Relaxed structures: Ru

Films of Ru with (0001) faces were cut to different thicknesses. Each has the bulk's composition, and bare surfaces. The in-plane lattice was held at the bulk's, and all atoms relaxed.

The (0001) surface of Ru (P63/mmc), 6.4 Å film, relaxed in RPBE (VASP):
3
Lattice="2.7359 0 0 -1.3679 2.3693 0 0 0 17.2871" pbc="T T F"
Ru 0 1.58 6.565
Ru 1.368 0.79 8.644
Ru 0 1.58 10.723

The (0001) surface of Ru (P63/mmc), 6.4 Å film, relaxed in r2SCAN (VASP):
3
Lattice="2.7055 0 0 -1.3527 2.343 0 0 0 17.2871" pbc="T T F"
Ru 0 1.562 6.592
Ru 1.353 0.781 8.644
Ru 0 1.562 10.695

The (0001) surface of Ru (P63/mmc), 8.6 Å film, relaxed in RPBE (VASP):
4
Lattice="2.7359 0 0 -1.3679 2.3693 0 0 0 19.4307" pbc="T T F"
Ru 0 1.58 6.557
Ru 1.368 0.79 8.63
Ru 0 1.58 10.801
Ru 1.368 0.79 12.873

The (0001) surface of Ru (P63/mmc), 8.6 Å film, relaxed in r2SCAN (VASP):
4
Lattice="2.7055 0 0 -1.3527 2.343 0 0 0 19.4307" pbc="T T F"
Ru 0 1.562 6.599
Ru 1.353 0.781 8.641
Ru 0 1.562 10.789
Ru 1.353 0.781 12.831

The (0001) surface of Ru (P63/mmc), 10.7 Å film, relaxed in RPBE (VASP):
5
Lattice="2.7359 0 0 -1.3679 2.3693 0 0 0 21.5742" pbc="T T F"
Ru 0 1.58 6.544
Ru 1.368 0.79 8.621
Ru 0 1.58 10.787
Ru 1.368 0.79 12.953
Ru 0 1.58 15.03

The (0001) surface of Ru (P63/mmc), 10.7 Å film, relaxed in r2SCAN (VASP):
5
Lattice="2.7055 0 0 -1.3527 2.343 0 0 0 21.5742" pbc="T T F"
Ru 0 1.562 6.601
Ru 1.353 0.781 8.649
Ru 0 1.562 10.787
Ru 1.353 0.781 12.925
Ru 0 1.562 14.974

The (0001) surface of Ru (P63/mmc), 12.9 Å film, relaxed in PBE (GPAW):
6
Lattice="2.7194 0 0 -1.3597 2.3551 0 0 0 23.7178" pbc="T T F"
Ru 0 1.57 6.576
Ru 1.36 0.785 8.63
Ru 0 1.57 10.777
Ru 1.36 0.785 12.941
Ru 0 1.57 15.088
Ru 1.36 0.785 17.141

The (0001) surface of Ru (P63/mmc), 12.9 Å film, relaxed in RPBE (VASP):
6
Lattice="2.7359 0 0 -1.3679 2.3693 0 0 0 23.7178" pbc="T T F"
Ru 0 1.58 6.55
Ru 1.368 0.79 8.613
Ru 0 1.58 10.772
Ru 1.368 0.79 12.946
Ru 0 1.58 15.105
Ru 1.368 0.79 17.167

The (0001) surface of Ru (P63/mmc), 12.9 Å film, relaxed in r2SCAN (VASP):
6
Lattice="2.7055 0 0 -1.3527 2.343 0 0 0 23.7178" pbc="T T F"
Ru 0 1.562 6.617
Ru 1.353 0.781 8.651
Ru 0 1.562 10.785
Ru 1.353 0.781 12.933
Ru 0 1.562 15.067
Ru 1.353 0.781 17.1
